Relaxed structures: Cu2GaAlO4

Films of Cu2GaAlO4 with (11-20) faces were cut to different thicknesses. Each has the bulk's composition, and bare surfaces. The in-plane lattice was held at the bulk's, and all atoms relaxed.

The (11-20) surface of Cu2GaAlO4 (P-3m1), 4.4 Å film, relaxed in PBEsol (VASP):
24
Lattice="11.3682 0 0 0 5.043 0 0 0 15.9116" pbc="T T F"
O 6.7 1.019 6.426
O 4.669 4.024 6.426
O 10.419 1.047 6.506
O 0.95 3.996 6.506
Cu 8.557 1.083 6.587
Ga 5.684 2.522 6.576
Cu 2.811 3.96 6.587
Al 0 2.522 6.69
Al 0 0 7.956
Ga 5.684 0 7.956
O 0.998 1.583 7.956
Cu 2.818 1.613 7.956
O 4.628 1.579 7.956
Cu 8.55 3.43 7.956
O 6.74 3.464 7.956
O 10.37 3.46 7.956
Al 0 2.522 9.222
Cu 8.557 1.083 9.325
Ga 5.684 2.522 9.335
Cu 2.811 3.96 9.325
O 10.419 1.047 9.405
O 0.95 3.996 9.405
O 6.7 1.019 9.486
O 4.669 4.024 9.486

The (11-20) surface of Cu2GaAlO4 (P-3m1), 5.8 Å film, relaxed in PBEsol (VASP):
32
Lattice="11.3682 0 0 0 5.043 0 0 0 17.3674" pbc="T T F"
O 6.705 1.031 6.364
O 4.663 4.012 6.364
O 10.425 1.068 6.485
O 0.943 3.975 6.485
Cu 8.561 1.098 6.563
Cu 2.807 3.945 6.563
Ga 5.684 2.522 6.676
Al 0 2.522 6.851
Al 0 0 7.723
Ga 5.684 0 7.714
O 0.988 1.576 8.025
O 4.649 1.589 7.986
O 6.719 3.454 7.986
O 10.38 3.467 8.025
Cu 2.823 1.601 8.075
Cu 8.546 3.442 8.075
Cu 8.546 0.92 9.292
O 10.38 0.946 9.343
O 0.988 4.097 9.343
Cu 2.823 4.123 9.292
O 6.719 0.932 9.381
O 4.649 4.111 9.381
Al 0 2.522 9.644
Ga 5.684 2.522 9.653
Al 0 0 10.517
Ga 5.684 0 10.692
Cu 2.807 1.424 10.804
Cu 8.561 3.619 10.804
O 0.943 1.454 10.882
O 10.425 3.589 10.882
O 4.663 1.49 11.003
O 6.705 3.553 11.003

The (11-20) surface of Cu2GaAlO4 (P-3m1), 7.3 Å film, relaxed in PBEsol (VASP):
40
Lattice="11.3682 0 0 0 5.043 0 0 0 18.8232" pbc="T T F"
O 6.704 1.012 6.378
O 4.664 4.031 6.378
O 10.422 1.043 6.533
O 0.946 4 6.533
Cu 8.559 1.079 6.589
Ga 5.684 2.522 6.577
Cu 2.809 3.964 6.589
Al 0 2.522 6.777
Ga 5.684 0 7.818
Al 0 0 7.886
O 4.642 1.624 7.933
O 6.726 3.419 7.933
O 0.984 1.623 8.014
O 10.384 3.42 8.014
Cu 2.819 1.649 8.05
Cu 8.549 3.394 8.05
O 6.693 0.861 9.412
Cu 8.553 0.879 9.412
O 10.419 0.862 9.412
Al 0 2.522 9.412
Ga 5.684 2.522 9.412
O 0.949 4.181 9.412
Cu 2.815 4.164 9.412
O 4.676 4.182 9.412
O 0.984 1.623 10.809
Cu 2.819 1.649 10.773
Cu 8.549 3.394 10.773
O 10.384 3.42 10.809
Al 0 0 10.937
O 4.642 1.624 10.89
O 6.726 3.419 10.89
Ga 5.684 0 11.005
Al 0 2.522 12.046
Cu 8.559 1.079 12.235
Ga 5.684 2.522 12.246
Cu 2.809 3.964 12.235
O 10.422 1.043 12.29
O 0.946 4 12.29
O 6.704 1.012 12.445
O 4.664 4.031 12.445
